Relaxed structures: Au4AgCu2

In Au4AgCu2, one Au atom in 16 (12-fold site) was replaced by Li or Pd. All runs used one cell of 28 atoms, in which the atoms and the lattice relaxed.

Au4AgCu2 (Pbam), relaxed in r2SCAN:
{"group": "Pbam", "cell": {"a": 5.351, "b": 10.285, "c": 4.223}, "sites": [["Ag", "2b", 0, 0, 0.5], ["Au", "4g", 0.1835, 0.4043, 0], ["Au", "4h", 0.0785, 0.7236, 0.5], ["Cu", "4g", 0.1669, 0.1466, 0]]}

Au4AgCu2 (Pbam), relaxed in PBEsol:
{"group": "Pbam", "cell": {"a": 5.334, "b": 10.208, "c": 4.15}, "sites": [["Ag", "2b", 0, 0, 0.5], ["Au", "4g", 0.1794, 0.4024, 0], ["Au", "4h", 0.0838, 0.7257, 0.5], ["Cu", "4g", 0.164, 0.144, 0]]}

Au4AgCu2 (Pbam), relaxed in r2SCAN+D3(BJ)-ATM:
{"group": "Pbam", "cell": {"a": 5.339, "b": 10.24, "c": 4.209}, "sites": [["Ag", "2b", 0, 0, 0.5], ["Au", "4g", 0.1833, 0.4043, 0], ["Au", "4h", 0.0793, 0.7228, 0.5], ["Cu", "4g", 0.166, 0.1465, 0]]}

Au4AgCu2 (Pbam), relaxed in HSE06:
{"group": "Pbam", "cell": {"a": 5.375, "b": 10.342, "c": 4.254}, "sites": [["Ag", "2b", 0, 0, 0.5], ["Au", "4g", 0.1821, 0.4039, 0], ["Au", "4h", 0.0755, 0.7243, 0.5], ["Cu", "4g", 0.1663, 0.1471, 0]]}

Au4AgCu2 (Pbam), relaxed in HSEsol:
{"group": "Pbam", "cell": {"a": 5.335, "b": 10.205, "c": 4.172}, "sites": [["Ag", "2b", 0, 0, 0.5], ["Au", "4g", 0.1799, 0.4025, 0], ["Au", "4h", 0.0811, 0.7252, 0.5], ["Cu", "4g", 0.1637, 0.145, 0]]}

Li substituting for Au (12-fold site) in Au4AgCu2 (Pbam), 1 in 16, relaxed in r2SCAN:
28
Lattice="-5.2961 0.0828 -4.2551 5.2961 -0.0828 -4.2551 0.1589 -10.2446 0" pbc="T T T"
Au 2.383 -8.065 -6.383
Au -0.261 -7.42 -6.383
Ag -2.391 -5.062 -6.383
Li 0.363 -3.169 -6.383
Au -2.083 -2.194 -6.383
Ag -0.032 -0.099 -6.383
Au -1.541 -9.231 -4.296
Cu 1.032 -8.747 -4.268
Cu -1.633 -6.594 -4.265
Au -4.196 -6.002 -4.266
Au 4.469 -4.172 -4.32
Cu -3.397 -3.541 -4.331
Cu 4.32 -1.558 -4.341
Au -3.693 -0.947 -4.264
Au 3.755 -9.313 -4.214
Cu -4.265 -8.665 -4.242
Cu 3.663 -6.677 -4.246
Au 1.1 -6.085 -4.244
Au -0.828 -4.089 -4.19
Cu 1.9 -3.624 -4.179
Cu -0.976 -1.475 -4.17
Au 1.603 -1.03 -4.246
Ag 0.136 -10.153 -2.128
Au 2.352 -7.967 -2.128
Au -0.289 -7.33 -2.128
Ag -2.569 -5.12 -2.128
Au 0.435 -2.717 -2.128
Au -2.429 -2.294 -2.128

Li substituting for Au (12-fold site) in Au4AgCu2 (Pbam), 1 in 16, relaxed in PBEsol:
28
Lattice="-5.2869 0.0444 -4.1734 5.2869 -0.0444 -4.1734 0.0855 -10.1661 0" pbc="T T T"
Au 2.286 -7.939 -6.26
Au -0.356 -7.384 -6.26
Ag 2.663 -5.134 -6.26
Ag -2.472 -5.035 -6.26
Li 0.394 -3.045 -6.26
Au -2.079 -2.213 -6.26
Ag -0.026 -0.096 -6.26
Au -1.621 -9.151 -4.202
Cu -4.339 -8.661 -4.158
Cu 0.948 -8.706 -4.189
Cu 3.587 -6.567 -4.167
Cu -1.7 -6.523 -4.18
Au 1.018 -6.06 -4.163
Au -4.269 -6.016 -4.184
Au 4.42 -4.09 -4.223
Cu -3.439 -3.574 -4.221
Cu 4.364 -1.488 -4.246
Au -3.637 -0.983 -4.179
Au 1.65 -1.027 -4.168
Au 3.666 -9.196 -4.145
Au -0.867 -4.045 -4.124
Cu 1.848 -3.618 -4.126
Cu -0.923 -1.443 -4.101
Ag 0.088 -10.103 -2.087
Au 2.264 -7.872 -2.087
Au -0.374 -7.325 -2.087
Au 0.458 -2.721 -2.087
Au -2.356 -2.311 -2.087

Li substituting for Au (12-fold site) in Au4AgCu2 (Pbam), 1 in 16, relaxed in r2SCAN+D3(BJ)-ATM:
28
Lattice="-5.2789 0.0771 -4.2418 5.2789 -0.0771 -4.2418 0.1479 -10.2016 0" pbc="T T T"
Au 2.372 -8.049 -6.363
Au -0.265 -7.385 -6.363
Ag -2.406 -5.041 -6.363
Li 0.363 -3.178 -6.363
Au -2.073 -2.187 -6.363
Ag -0.015 -0.105 -6.363
Au -1.541 -9.194 -4.291
Cu 1.019 -8.707 -4.253
Cu -1.638 -6.568 -4.254
Au 4.444 -4.149 -4.3
Cu -3.396 -3.527 -4.311
Cu 4.311 -1.548 -4.328
Au -3.678 -0.942 -4.264
Au 3.738 -9.272 -4.192
Cu -4.26 -8.63 -4.231
Cu 3.641 -6.645 -4.23
Au 1.09 -6.057 -4.237
Au -4.189 -5.98 -4.247
Au -0.835 -4.072 -4.184
Cu 1.883 -3.605 -4.173
Cu -0.968 -1.47 -4.156
Au 1.601 -1.02 -4.22
Ag 0.114 -10.106 -2.121
Au 2.334 -7.935 -2.121
Au -0.297 -7.28 -2.121
Ag -2.56 -5.102 -2.121
Au 0.43 -2.715 -2.121
Au -2.429 -2.276 -2.121

Li substituting for Au (12-fold site) in Au4AgCu2 (Pbam), 1 in 16, relaxed in HSE06:
28
Lattice="-5.3212 0.0693 -4.2842 5.3212 -0.0693 -4.2842 0.1324 -10.3077 0" pbc="T T T"
Au 2.405 -8.134 -6.426
Au -0.257 -7.487 -6.426
Ag 2.688 -5.23 -6.426
Ag -2.422 -5.083 -6.426
Li 0.338 -3.284 -6.426
Au -2.107 -2.217 -6.426
Ag 0.035 -0.124 -6.426
Au -1.561 -9.285 -4.364
Au 4.453 -4.186 -4.38
Cu -3.443 -3.566 -4.353
Cu 4.362 -1.559 -4.364
Cu 1.024 -8.788 -4.291
Cu -4.297 -8.719 -4.277
Cu 3.646 -6.712 -4.276
Cu -1.675 -6.643 -4.292
Au 1.066 -6.119 -4.272
Au -4.255 -6.05 -4.297
Au -3.682 -0.951 -4.339
Au 3.76 -9.355 -4.205
Au -0.868 -4.117 -4.189
Cu 1.878 -3.635 -4.216
Cu -0.959 -1.49 -4.204
Au 1.639 -1.021 -4.23
Ag 0.075 -10.201 -2.142
Au 2.357 -7.973 -2.142
Au -0.297 -7.375 -2.142
Au 0.415 -2.716 -2.142
Au -2.463 -2.288 -2.142

Li substituting for Au (12-fold site) in Au4AgCu2 (Pbam), 1 in 16, relaxed in HSEsol:
28
Lattice="-5.274 0.0267 -4.2076 5.274 -0.0267 -4.2076 0.051 -10.1594 0" pbc="T T T"
Au 2.296 -7.991 -6.311
Au -0.341 -7.372 -6.311
Ag 2.624 -5.144 -6.311
Ag -2.463 -5.023 -6.311
Li 0.335 -3.238 -6.311
Au -2.084 -2.207 -6.311
Ag 0.033 -0.119 -6.311
Au -1.626 -9.154 -4.281
Au 4.366 -4.077 -4.304
Cu -3.459 -3.56 -4.261
Cu 4.349 -1.487 -4.284
Au -3.629 -0.971 -4.256
Cu 0.929 -8.667 -4.214
Cu -4.345 -8.64 -4.202
Cu 3.556 -6.567 -4.196
Cu -1.718 -6.54 -4.219
Au -4.274 -6.009 -4.218
Au 1 -6.036 -4.197
Cu 1.815 -3.586 -4.154
Au 1.645 -0.998 -4.159
Au 3.648 -9.181 -4.134
Au -0.908 -4.051 -4.111
Cu -0.925 -1.46 -4.132
Ag 0.011 -10.062 -2.104
Au 2.254 -7.833 -2.104
Au -0.381 -7.275 -2.104
Au 0.423 -2.691 -2.104
Au -2.417 -2.294 -2.104

Pd substituting for Au (12-fold site) in Au4AgCu2 (Pbam), 1 in 16, relaxed in r2SCAN:
28
Lattice="-5.3626 0.0185 -4.1881 5.3626 -0.0185 -4.1881 0.0354 -10.2781 0" pbc="T T T"
Au 2.272 -7.958 -6.282
Au -0.414 -7.465 -6.282
Pd 0.454 -2.772 -6.282
Au -2.228 -2.296 -6.282
Ag -0.037 -0.017 -6.282
Au -1.686 -9.287 -4.176
Au 3.676 -9.306 -4.2
Cu -4.449 -8.777 -4.182
Cu 0.913 -8.796 -4.195
Cu -1.77 -6.621 -4.193
Cu 3.592 -6.639 -4.183
Au -4.369 -6.108 -4.173
Au 0.994 -6.126 -4.203
Au -0.938 -4.128 -4.248
Cu -3.554 -3.628 -4.165
Cu 1.809 -3.647 -4.211
Cu -0.888 -1.495 -4.188
Cu 4.475 -1.514 -4.188
Au 1.694 -1.017 -4.23
Au 4.424 -4.147 -4.128
Au -3.669 -0.999 -4.146
Au 2.268 -7.989 -2.094
Au -0.405 -7.445 -2.094
Ag -2.622 -5.114 -2.094
Ag 2.68 -5.145 -2.094
Au 0.448 -2.859 -2.094
Au -2.236 -2.308 -2.094
Ag 0.028 -0.012 -2.094

Pd substituting for Au (12-fold site) in Au4AgCu2 (Pbam), 1 in 16, relaxed in PBEsol:
28
Lattice="-5.3375 0.0083 -4.1241 5.3375 -0.0083 -4.1241 0.016 -10.2007 0" pbc="T T T"
Au 2.229 -7.885 -6.186
Au -0.442 -7.42 -6.186
Pd 0.463 -2.74 -6.186
Au -2.203 -2.297 -6.186
Ag -0.025 -0.014 -6.186
Au -0.932 -4.084 -4.178
Au 1.706 -1.019 -4.159
Au -1.709 -9.204 -4.117
Au 3.629 -9.213 -4.131
Cu -4.455 -8.738 -4.12
Cu 0.883 -8.746 -4.128
Cu -1.784 -6.555 -4.13
Cu 3.553 -6.563 -4.118
Au -4.376 -6.087 -4.112
Au 0.962 -6.095 -4.136
Au 4.405 -4.092 -4.07
Cu -3.54 -3.628 -4.099
Cu 1.797 -3.636 -4.149
Cu -0.872 -1.466 -4.123
Cu 4.465 -1.475 -4.125
Au -3.632 -1.011 -4.089
Au 2.226 -7.901 -2.062
Au -0.438 -7.407 -2.062
Ag -2.625 -5.087 -2.062
Ag 2.654 -5.096 -2.062
Au 0.46 -2.822 -2.062
Au -2.213 -2.316 -2.062
Ag 0.022 -0.013 -2.062

Pd substituting for Au (12-fold site) in Au4AgCu2 (Pbam), 1 in 16, relaxed in r2SCAN+D3(BJ)-ATM:
28
Lattice="-5.3501 0.0162 -4.1748 5.3501 -0.0162 -4.1748 0.0312 -10.2337 0" pbc="T T T"
Au 2.261 -7.93 -6.262
Au -0.419 -7.423 -6.262
Pd 0.455 -2.766 -6.262
Au -2.222 -2.279 -6.262
Ag -0.036 -0.015 -6.262
Au 3.664 -9.264 -4.187
Au -1.686 -9.248 -4.162
Cu 0.903 -8.757 -4.181
Cu -4.447 -8.741 -4.169
Cu -1.773 -6.593 -4.179
Cu 3.577 -6.609 -4.17
Au -4.361 -6.083 -4.159
Au 0.989 -6.099 -4.19
Au -0.939 -4.112 -4.236
Cu -3.544 -3.615 -4.151
Cu 1.807 -3.631 -4.198
Cu -0.881 -1.489 -4.175
Cu 4.469 -1.505 -4.175
Au 1.691 -1.011 -4.215
Au 4.411 -4.128 -4.114
Au -3.659 -0.995 -4.135
Au 2.257 -7.963 -2.087
Au -0.41 -7.405 -2.087
Ag -2.617 -5.093 -2.087
Ag 2.669 -5.122 -2.087
Au 0.448 -2.858 -2.087
Au -2.228 -2.292 -2.087
Ag 0.028 -0.013 -2.087

Pd substituting for Au (12-fold site) in Au4AgCu2 (Pbam), 1 in 16, relaxed in HSE06:
28
Lattice="-5.3947 0.0095 -4.2085 5.3947 -0.0095 -4.2085 0.0182 -10.3459 0" pbc="T T T"
Au 2.279 -7.988 -6.313
Au -0.423 -7.527 -6.313
Pd 0.447 -2.784 -6.313
Au -2.253 -2.333 -6.313
Ag -0.029 -0.019 -6.313
Au -0.948 -4.149 -4.266
Au 3.673 -9.351 -4.22
Au -1.722 -9.342 -4.197
Cu 0.899 -8.853 -4.215
Cu -4.496 -8.844 -4.202
Cu -1.8 -6.665 -4.213
Cu 3.595 -6.674 -4.204
Au -4.42 -6.164 -4.195
Au 0.975 -6.174 -4.222
Au 4.447 -4.158 -4.151
Cu -3.581 -3.66 -4.185
Cu 1.814 -3.67 -4.232
Cu -0.883 -1.507 -4.211
Cu 4.512 -1.516 -4.206
Au -3.676 -1.018 -4.171
Au 1.719 -1.028 -4.246
Au 2.275 -8.022 -2.104
Au -0.415 -7.513 -2.104
Ag -2.646 -5.15 -2.104
Ag 2.683 -5.173 -2.104
Au 0.437 -2.866 -2.104
Au -2.259 -2.334 -2.104
Ag 0.032 -0.014 -2.104

Pd substituting for Au (12-fold site) in Au4AgCu2 (Pbam), 1 in 16, relaxed in HSEsol:
28
Lattice="-5.3404 0.0073 -4.1425 5.3404 -0.0073 -4.1425 0.014 -10.1918 0" pbc="T T T"
Au 2.239 -7.881 -6.214
Au -0.435 -7.406 -6.214
Pd 0.455 -2.747 -6.214
Au -2.216 -2.293 -6.214
Ag -0.026 -0.016 -6.214
Au 3.632 -9.205 -4.151
Au 0.962 -6.087 -4.155
Au -0.939 -4.082 -4.198
Cu 1.8 -3.623 -4.168
Au 1.705 -1.016 -4.179
Au -1.708 -9.198 -4.134
Cu -4.462 -8.721 -4.137
Cu 0.878 -8.729 -4.148
Cu -1.792 -6.558 -4.148
Cu 3.548 -6.566 -4.137
Au -4.379 -6.08 -4.13
Au 4.402 -4.089 -4.087
Cu -3.541 -3.616 -4.117
Cu -0.867 -1.476 -4.144
Cu 4.473 -1.483 -4.141
Au -3.636 -1.009 -4.106
Au 2.235 -7.904 -2.071
Au -0.429 -7.393 -2.071
Ag -2.624 -5.08 -2.071
Ag 2.653 -5.093 -2.071
Au 0.449 -2.827 -2.071
Au -2.221 -2.302 -2.071
Ag 0.028 -0.013 -2.071
